Relaxed structures: BeMg2S2Se

One point defect at a time was put into BeMg2S2Se: Be vacancy; Mg-on-Be antisite; Se-on-S antisite (next to 3 Be and 1 Mg). The perfect cell has 24 atoms. Its lattice was held, and the atoms relaxed.

BeMg2S2Se (P3m1), relaxed in r2SCAN (VASP):
{"group": "P3m1", "cell": {"a": 3.869, "c": 9.675}, "sites": [["Be", "1c", "2/3", "1/3", 0.6599], ["Mg", "1a", 0, 0, 0.977], ["Mg", "1b", "1/3", "2/3", 0.3525], ["S", "1a", 0, 0, 0.725], ["S", "1c", "2/3", "1/3", 0.4454], ["Se", "1b", "1/3", "2/3", 0.0902]]}

A neutral Be vacancy in BeMg2S2Se (P3m1), 24-atom cell, spin-polarized, relaxed in r2SCAN (VASP):
{"group": "P3m1", "cell": {"a": 7.738, "c": 9.675}, "sites": [["Be", "3d", 0.0003, 0.5001, 0.6508], ["Mg", "1b", "1/3", "2/3", 0.3612], ["Mg", "1c", "2/3", "1/3", 0.9737], ["Mg", "3d", 0.1698, 0.3396, 0.9814], ["Mg", "3d", 0.3192, 0.1596, 0.3529], ["S", "1a", 0, 0, 0.4596], ["S", "1c", "2/3", "1/3", 0.7217], ["S", "3d", 0.1962, 0.3924, 0.7296], ["S", "3d", 0.5026, 0.0053, 0.4395], ["Se", "1b", "1/3", "2/3", 0.1013], ["Se", "3d", 0.3337, 0.1668, 0.0867]]}

A neutral Be vacancy in BeMg2S2Se (P3m1), 24-atom cell, spin-polarized, relaxed in PBE (Quantum ESPRESSO):
{"group": "P3m1", "cell": {"a": 7.779, "c": 9.747}, "sites": [["Be", "3d", 0.3394, 0.1697, 0.653], ["Mg", "1a", 0, 0, 0.9703], ["Mg", "1c", "2/3", "1/3", 0.3615], ["Mg", "3d", 0.1728, 0.3455, 0.3559], ["Mg", "3d", 0.5026, 0.0051, 0.9766], ["S", "1a", 0, 0, 0.7204], ["S", "1b", "1/3", "2/3", 0.4596], ["S", "3d", 0.3292, 0.1646, 0.4416], ["S", "3d", 0.5269, 0.0538, 0.7273], ["Se", "1c", "2/3", "1/3", 0.0998], ["Se", "3d", 0.1665, 0.3331, 0.0883]]}

A neutral Mg-on-Be antisite in BeMg2S2Se (P3m1), 24-atom cell, relaxed in r2SCAN (VASP):
{"group": "P3m1", "cell": {"a": 7.738, "c": 9.675}, "sites": [["Be", "3d", 0.0061, 0.503, 0.6614], ["Mg", "1a", 0, 0, 0.6668], ["Mg", "1b", "1/3", "2/3", 0.3634], ["Mg", "1c", "2/3", "1/3", 0.9705], ["Mg", "3d", 0.1711, 0.3422, 0.982], ["Mg", "3d", 0.338, 0.169, 0.3456], ["S", "1a", 0, 0, 0.4203], ["S", "1c", "2/3", "1/3", 0.7226], ["S", "3d", 0.18, 0.36, 0.7312], ["S", "3d", 0.5016, 0.0032, 0.4464], ["Se", "1b", "1/3", "2/3", 0.1041], ["Se", "3d", 0.3355, 0.1678, 0.0841]]}

A neutral Mg-on-Be antisite in BeMg2S2Se (P3m1), 24-atom cell, relaxed in PBE (Quantum ESPRESSO):
{"group": "P3m1", "cell": {"a": 7.779, "c": 9.747}, "sites": [["Be", "3d", 0.3402, 0.1701, 0.6615], ["Mg", "1a", 0, 0, 0.9691], ["Mg", "1b", "1/3", "2/3", 0.6665], ["Mg", "1c", "2/3", "1/3", 0.3648], ["Mg", "3d", 0.1641, 0.3283, 0.3462], ["Mg", "3d", 0.5047, 0.0094, 0.981], ["S", "1a", 0, 0, 0.7215], ["S", "1b", "1/3", "2/3", 0.4202], ["S", "3d", 0.33, 0.165, 0.4478], ["S", "3d", 0.514, 0.028, 0.7302], ["Se", "1c", "2/3", "1/3", 0.105], ["Se", "3d", 0.1655, 0.331, 0.0842]]}

A neutral Se-on-S antisite (next to 3 Be and 1 Mg) in BeMg2S2Se (P3m1), 24-atom cell, relaxed in r2SCAN (VASP):
{"group": "P3m1", "cell": {"a": 7.738, "c": 9.675}, "sites": [["Be", "1b", "1/3", "2/3", 0.6587], ["Be", "3d", 0.3442, 0.1721, 0.6582], ["Mg", "1a", 0, 0, 0.9888], ["Mg", "1c", "2/3", "1/3", 0.3467], ["Mg", "3d", 0.0008, 0.5004, 0.9759], ["Mg", "3d", 0.1668, 0.3335, 0.3545], ["S", "1b", "1/3", "2/3", 0.4463], ["S", "3d", 0.3363, 0.1682, 0.4435], ["S", "3d", 0.5009, 0.0018, 0.7239], ["Se", "1a", 0, 0, 0.7273], ["Se", "1c", "2/3", "1/3", 0.0858], ["Se", "3d", 0.1687, 0.3374, 0.0929]]}

A neutral Se-on-S antisite (next to 3 Be and 1 Mg) in BeMg2S2Se (P3m1), 24-atom cell, relaxed in PBE (Quantum ESPRESSO):
{"group": "P3m1", "cell": {"a": 7.779, "c": 9.747}, "sites": [["Be", "1b", "1/3", "2/3", 0.6586], ["Be", "3d", 0.3447, 0.1724, 0.6581], ["Mg", "1a", 0, 0, 0.988], ["Mg", "1c", "2/3", "1/3", 0.3475], ["Mg", "3d", 0.0007, 0.5003, 0.9747], ["Mg", "3d", 0.1667, 0.3335, 0.3553], ["S", "1b", "1/3", "2/3", 0.4474], ["S", "3d", 0.3364, 0.1682, 0.4447], ["S", "3d", 0.501, 0.0021, 0.7227], ["Se", "1a", 0, 0, 0.7261], ["Se", "1c", "2/3", "1/3", 0.0862], ["Se", "3d", 0.1688, 0.3377, 0.0933]]}
